Relaxed structures: GeSi3O8

Biaxial strain was applied to GeSi3O8 in the (100) plane. Positive strain is tensile. Indices refer to the conventional cell of the ordered crystal (C2). On the tetragonal axes of the simpler crystal in which Si and Ge aren't told apart, (100) is of the type {110}. The atoms and the rest of the lattice relaxed, so that the only stress is the imposed one.

GeSi3O8 (C2), -0.8% biaxial strain in the (100) plane, relaxed in PBEsol (VASP):
{"group": "C2", "cell": {"a": 7.119, "b": 7.053, "c": 6.954, "beta": 90.25}, "sites": [["Ge", "2a", 0, 0.6925, 0], ["O", "4c", 0.0502, 0.8256, 0.7957], ["O", "4c", 0.0681, 0.1813, 0.6808], ["O", "4c", 0.1704, 0.4438, 0.4285], ["O", "4c", 0.1915, 0.5481, 0.0554], ["Si", "2b", 0, 0.3094, 0.5], ["Si", "4c", 0.1925, 0.0004, 0.7478]]}

GeSi3O8 (C2), -1.6% biaxial strain in the (100) plane, relaxed in PBEsol (VASP):
{"group": "C2", "cell": {"a": 7.121, "b": 6.996, "c": 6.898, "beta": 90.24}, "sites": [["Ge", "2a", 0, 0.6896, 0], ["O", "4c", 0.0487, 0.8232, 0.7933], ["O", "4c", 0.0653, 0.1833, 0.6836], ["O", "4c", 0.1721, 0.4472, 0.4313], ["O", "4c", 0.1926, 0.5449, 0.0536], ["Si", "2b", 0, 0.3123, 0.5], ["Si", "4c", 0.1906, 0.0004, 0.7476]]}

GeSi3O8 (C2), -2.4% biaxial strain in the (100) plane, relaxed in PBEsol (VASP):
{"group": "C2", "cell": {"a": 7.125, "b": 6.939, "c": 6.842, "beta": 90.22}, "sites": [["Ge", "2a", 0, 0.6865, 0], ["O", "4c", 0.0471, 0.821, 0.791], ["O", "4c", 0.0626, 0.1854, 0.6862], ["O", "4c", 0.1737, 0.4507, 0.4338], ["O", "4c", 0.1938, 0.5417, 0.0518], ["Si", "2b", 0, 0.3152, 0.5], ["Si", "4c", 0.1887, 0.0004, 0.7475]]}

GeSi3O8 (C2), -2.4% biaxial strain in the (100) plane, other dimensions held, relaxed in PBEsol (VASP):
{"group": "C2", "cell": {"a": 7.115, "b": 6.939, "c": 6.842, "beta": 90.25}, "sites": [["Ge", "2a", 0, 0.6865, 0], ["O", "4c", 0.0468, 0.8209, 0.7908], ["O", "4c", 0.0623, 0.1855, 0.6864], ["O", "4c", 0.174, 0.4509, 0.434], ["O", "4c", 0.194, 0.5415, 0.0517], ["Si", "2b", 0, 0.3154, 0.5], ["Si", "4c", 0.1884, 0.0004, 0.7474]]}
